Relaxed structures: Ir5InGa4

Films of Ir5InGa4 with (110) faces were cut to different thicknesses. Each has the bulk's composition, and bare surfaces. The in-plane lattice was held at the bulk's, and all atoms relaxed.

Ir5InGa4 (P4/mmm), relaxed in r2SCAN+D3(BJ):
{"group": "P4/mmm", "cell": {"a": 2.981, "c": 16.053}, "sites": [["Ga", "2h", 0.5, 0.5, 0.0958], ["Ga", "2h", 0.5, 0.5, 0.2891], ["In", "1d", 0.5, 0.5, 0.5], ["Ir", "1a", 0, 0, 0], ["Ir", "2g", 0, 0, 0.189], ["Ir", "2g", 0, 0, 0.3792]]}

The (110) surface of Ir5InGa4 (P4/mmm), 4.2 Å film, relaxed in r2SCAN:
20
Lattice="16.1256 0 0 0 4.2333 0 0 0 15.1132" pbc="T T F"
Ga 4.208 0 6.213
Ga 11.918 0 6.213
Ga 1.408 0 6.295
Ga 14.718 0 6.295
In 8.063 0 6.379
Ir 0 2.117 6.553
Ir 2.872 2.117 6.554
Ir 13.254 2.117 6.554
Ir 5.828 2.117 6.928
Ir 10.298 2.117 6.928
Ir 5.828 0 8.185
Ir 10.298 0 8.185
Ir 0 0 8.56
Ir 2.872 0 8.56
Ir 13.254 0 8.56
In 8.063 2.117 8.734
Ga 1.408 2.117 8.818
Ga 14.718 2.117 8.818
Ga 4.208 2.117 8.9
Ga 11.918 2.117 8.9

The (110) surface of Ir5InGa4 (P4/mmm), 4.2 Å film, relaxed in PBEsol:
20
Lattice="16.0475 0 0 0 4.2264 0 0 0 15.1132" pbc="T T F"
Ga 4.2 0 6.199
Ga 11.848 0 6.199
Ga 1.406 0 6.283
Ga 14.641 0 6.283
In 8.024 0 6.393
Ir 0 2.113 6.565
Ir 2.86 2.113 6.565
Ir 13.188 2.113 6.565
Ir 5.795 2.113 6.925
Ir 10.253 2.113 6.925
Ir 5.795 0 8.188
Ir 10.253 0 8.188
Ir 0 0 8.548
Ir 2.86 0 8.549
Ir 13.188 0 8.549
In 8.024 2.113 8.72
Ga 1.406 2.113 8.83
Ga 14.641 2.113 8.83
Ga 4.2 2.113 8.914
Ga 11.848 2.113 8.914

The (110) surface of Ir5InGa4 (P4/mmm), 6.3 Å film, relaxed in r2SCAN:
30
Lattice="16.1256 0 0 0 4.2333 0 0 0 17.2264" pbc="T T F"
Ga 1.493 0 6.271
In 8.063 0 6.34
Ga 14.632 0 6.271
Ga 4.555 0 6.381
Ga 11.57 0 6.381
Ir 0 2.117 6.572
Ir 2.986 2.117 6.594
Ir 13.14 2.117 6.594
Ir 6.065 2.117 6.671
Ir 10.061 2.117 6.671
Ir 0 0 8.613
Ir 2.967 0 8.613
Ir 6.034 0 8.613
Ir 10.092 0 8.613
Ir 13.159 0 8.613
Ga 1.487 2.117 8.613
Ga 4.523 2.117 8.613
In 8.063 2.117 8.613
Ga 11.603 2.117 8.613
Ga 14.639 2.117 8.613
Ir 2.986 2.117 10.632
Ir 6.065 2.117 10.556
Ir 10.061 2.117 10.556
Ir 13.14 2.117 10.632
Ir 0 2.117 10.655
Ga 4.555 0 10.845
Ga 11.57 0 10.845
In 8.063 0 10.887
Ga 1.493 0 10.956
Ga 14.632 0 10.956

The (110) surface of Ir5InGa4 (P4/mmm), 6.3 Å film, relaxed in PBEsol:
30
Lattice="16.0475 0 0 0 4.2264 0 0 0 17.2264" pbc="T T F"
Ga 1.494 0 6.281
In 8.024 0 6.347
Ga 14.554 0 6.281
Ga 4.549 0 6.38
Ga 11.498 0 6.38
Ir 0 2.113 6.578
Ir 2.982 2.113 6.599
Ir 13.066 2.113 6.599
Ir 6.05 2.113 6.679
Ir 9.997 2.113 6.679
Ir 0 0 8.613
Ir 2.961 0 8.613
Ir 6.02 0 8.613
Ir 10.027 0 8.613
Ir 13.086 0 8.613
Ga 1.485 2.113 8.613
Ga 4.509 2.113 8.613
In 8.024 2.113 8.613
Ga 11.539 2.113 8.613
Ga 14.563 2.113 8.613
Ir 6.05 2.113 10.548
Ir 9.997 2.113 10.548
Ir 0 2.113 10.649
Ir 2.982 2.113 10.627
Ir 13.066 2.113 10.627
Ga 4.549 0 10.847
Ga 11.498 0 10.847
Ga 1.494 0 10.946
In 8.024 0 10.88
Ga 14.554 0 10.946

The (110) surface of Ir5InGa4 (P4/mmm), 8.5 Å film, relaxed in r2SCAN+D3(BJ):
40
Lattice="16.0526 0 0 0 4.2154 0 0 0 19.3396" pbc="T T F"
Ga 1.508 0 6.249
Ga 14.545 0 6.249
Ga 4.578 0 6.323
In 8.026 0 6.261
Ga 11.475 0 6.323
Ir 0 2.108 6.579
Ir 3.031 2.108 6.599
Ir 6.051 2.108 6.612
Ir 10.002 2.108 6.612
Ir 13.022 2.108 6.599
Ga 1.512 2.108 8.589
Ga 4.588 2.108 8.619
In 8.026 2.108 8.563
Ga 11.465 2.108 8.619
Ga 14.541 2.108 8.589
Ir 0 0 8.656
Ir 3.009 0 8.659
Ir 6.075 0 8.66
Ir 9.978 0 8.66
Ir 13.044 0 8.659
Ga 4.588 0 10.72
Ga 11.465 0 10.72
Ir 0 2.108 10.683
Ir 3.009 2.108 10.681
Ir 6.075 2.108 10.679
Ir 9.978 2.108 10.679
Ir 13.044 2.108 10.681
Ga 1.512 0 10.75
In 8.026 0 10.776
Ga 14.541 0 10.75
Ir 3.031 0 12.741
Ir 6.051 0 12.728
Ir 10.002 0 12.728
Ir 13.022 0 12.741
Ir 0 0 12.761
Ga 4.578 2.108 13.017
Ga 11.475 2.108 13.017
Ga 1.508 2.108 13.091
In 8.026 2.108 13.079
Ga 14.545 2.108 13.091
